Relaxed structures: Y2CoNi3Ga4

One point defect at a time was put into Y2CoNi3Ga4: Ni vacancy (4-fold site); Ga vacancy (site 1 of 3). The perfect cell has 30 atoms. Its lattice was held, and the atoms relaxed.

Y2CoNi3Ga4 (P-4m2), relaxed in r2SCAN:
{"group": "P-4m2", "cell": {"a": 4.023, "c": 9.813}, "sites": [["Co", "1a", 0, 0, 0], ["Ga", "1c", 0.5, 0.5, 0.5], ["Ga", "1d", 0, 0, 0.5], ["Ga", "2g", 0, 0.5, 0.1267], ["Ni", "1b", 0.5, 0.5, 0], ["Ni", "2g", 0, 0.5, 0.3664], ["Y", "2g", 0, 0.5, 0.7536]]}

Y2CoNi3Ga4 (P-4m2), relaxed in PBEsol:
{"group": "P-4m2", "cell": {"a": 3.97, "c": 9.907}, "sites": [["Co", "1a", 0, 0, 0], ["Ga", "1c", 0.5, 0.5, 0.5], ["Ga", "1d", 0, 0, 0.5], ["Ga", "2g", 0, 0.5, 0.1278], ["Ni", "1b", 0.5, 0.5, 0], ["Ni", "2g", 0, 0.5, 0.3642], ["Y", "2g", 0, 0.5, 0.753]]}

A neutral Ni vacancy (4-fold site) in Y2CoNi3Ga4 (P-4m2), 30-atom cell, relaxed in r2SCAN:
{"group": "C222", "cell": {"a": 5.69, "b": 17.07, "c": 9.813}, "sites": [["Co", "2a", 0, 0, 0], ["Co", "4g", 0, 0.316, 0], ["Ga", "2c", 0, 0.5, 0.5], ["Ga", "2d", 0, 0, 0.5], ["Ga", "4h", 0, 0.1562, 0.5], ["Ga", "4h", 0, 0.3432, 0.5], ["Ga", "4k", 0.25, 0.25, 0.1485], ["Ga", "8l", 0.2187, 0.4174, 0.9018], ["Ni", "4g", 0, 0.1709, 0], ["Ni", "4k", 0.25, 0.25, 0.3892], ["Ni", "8l", 0.2426, 0.4227, 0.6532], ["Y", "4k", 0.25, 0.25, 0.7427], ["Y", "8l", 0.2332, 0.082, 0.2345]]}

A neutral Ni vacancy (4-fold site) in Y2CoNi3Ga4 (P-4m2), 30-atom cell, relaxed in PBEsol:
{"group": "C222", "cell": {"a": 5.614, "b": 16.842, "c": 9.907}, "sites": [["Co", "2a", 0, 0, 0], ["Co", "4g", 0, 0.3155, 0], ["Ga", "2c", 0, 0.5, 0.5], ["Ga", "2d", 0, 0, 0.5], ["Ga", "4h", 0, 0.1569, 0.5], ["Ga", "4h", 0, 0.3423, 0.5], ["Ga", "4k", 0.25, 0.25, 0.1486], ["Ga", "8l", 0.2138, 0.4185, 0.9009], ["Ni", "4g", 0, 0.1696, 0], ["Ni", "4k", 0.25, 0.25, 0.385], ["Ni", "8l", 0.2413, 0.4225, 0.6546], ["Y", "4k", 0.25, 0.25, 0.7431], ["Y", "8l", 0.2297, 0.0822, 0.2351]]}

A neutral Ga vacancy (site 1 of 3) in Y2CoNi3Ga4 (P-4m2), 30-atom cell, relaxed in r2SCAN:
{"group": "C222", "cell": {"a": 5.69, "b": 17.07, "c": 9.813}, "sites": [["Co", "2a", 0, 0, 0], ["Co", "4g", 0, 0.3409, 0], ["Ga", "2d", 0, 0, 0.5], ["Ga", "4h", 0, 0.1629, 0.5], ["Ga", "4h", 0, 0.3269, 0.5], ["Ga", "4k", 0.25, 0.25, 0.1156], ["Ga", "8l", 0.2467, 0.4211, 0.8573], ["Ni", "2b", 0, 0.5, 0], ["Ni", "4g", 0, 0.1585, 0], ["Ni", "4k", 0.25, 0.25, 0.3613], ["Ni", "8l", 0.1645, 0.4429, 0.5915], ["Y", "4k", 0.25, 0.25, 0.7639], ["Y", "8l", 0.2474, 0.0861, 0.2471]]}

A neutral Ga vacancy (site 1 of 3) in Y2CoNi3Ga4 (P-4m2), 30-atom cell, relaxed in PBEsol:
{"group": "C222", "cell": {"a": 5.614, "b": 16.842, "c": 9.907}, "sites": [["Co", "2a", 0, 0, 0], ["Co", "4g", 0, 0.3439, 0], ["Ga", "2d", 0, 0, 0.5], ["Ga", "4h", 0, 0.163, 0.5], ["Ga", "4h", 0, 0.3254, 0.5], ["Ga", "4k", 0.25, 0.25, 0.1118], ["Ga", "8l", 0.2461, 0.4223, 0.8525], ["Ni", "2b", 0, 0.5, 0], ["Ni", "4g", 0, 0.1554, 0], ["Ni", "4k", 0.25, 0.25, 0.3561], ["Ni", "8l", 0.1628, 0.4427, 0.5936], ["Y", "4k", 0.25, 0.25, 0.7662], ["Y", "8l", 0.2458, 0.0874, 0.2498]]}
